Relaxed structures: Sn3Si3N8

In Sn3Si3N8, one Si atom in 6 was replaced by Sb or Bi. All runs used one cell of 28 atoms, in which the atoms and the lattice relaxed.

Sb substituting for Si in Sn3Si3N8 (P-6), 1 in 6, relaxed in r2SCAN (VASP):
28
Lattice="0 0 -6.4712 8.3472 0.0008 0 -4.1747 -7.1432 0" pbc="T T T"
N 1.34 -6.773 -4.862
N 4.182 -2.39 -4.87
Sn 3.828 -4.376 -4.821
N 1.085 -2.606 -4.841
Sn 6.07 -1.654 -4.845
Sn 2.588 -1.166 -4.841
N -2.528 -4.829 -4.582
N -1.576 -7.116 -3.236
Si 1.327 -5.896 -3.236
Si -1.648 -5.397 -3.236
N 2.796 -5.02 -3.236
N -0.015 -4.766 -3.236
Si 0.298 -3.031 -3.236
N -1.142 -2.077 -3.236
N -2.528 -4.829 -1.889
Sn 3.828 -4.376 -1.651
N 1.34 -6.773 -1.609
N 1.085 -2.606 -1.63
N 4.182 -2.39 -1.601
Sn 6.07 -1.654 -1.626
Sn 2.588 -1.166 -1.631
Si 1.437 -5.918 0
Sb -1.778 -5.18 0
N 2.99 -5.165 0
N 0.188 -4.714 0
Si 0.365 -2.988 0
N -1.209 -2.248 0
N 2.38 -0.035 0

Sb substituting for Si in Sn3Si3N8 (P-6), 1 in 6, relaxed in PBEsol (VASP):
28
Lattice="0 0 -6.4518 8.3277 0.0173 0 -4.1791 -7.1583 0" pbc="T T T"
N 4.153 -2.368 -4.857
N 1.308 -6.817 -4.848
Sn 3.762 -4.346 -4.808
N 1.13 -2.633 -4.826
Sn 6.063 -1.69 -4.826
Sn 2.575 -1.123 -4.828
N -2.536 -4.734 -4.582
N -1.667 -7.08 -3.226
Si 1.303 -5.942 -3.226
Si -1.677 -5.354 -3.226
N 2.792 -5.082 -3.226
N -0.02 -4.779 -3.226
Si 0.333 -3.047 -3.226
N -1.091 -2.058 -3.226
N -2.536 -4.734 -1.869
N 1.308 -6.817 -1.604
Sn 3.762 -4.346 -1.644
N 1.13 -2.633 -1.625
N 4.153 -2.368 -1.595
Sn 6.063 -1.69 -1.626
Sn 2.575 -1.123 -1.624
Si 1.434 -5.969 0
N 3.007 -5.232 0
Sb -1.767 -5.148 0
N 0.211 -4.736 0
Si 0.405 -3.009 0
N -1.198 -2.312 0
N 2.274 0.004 0
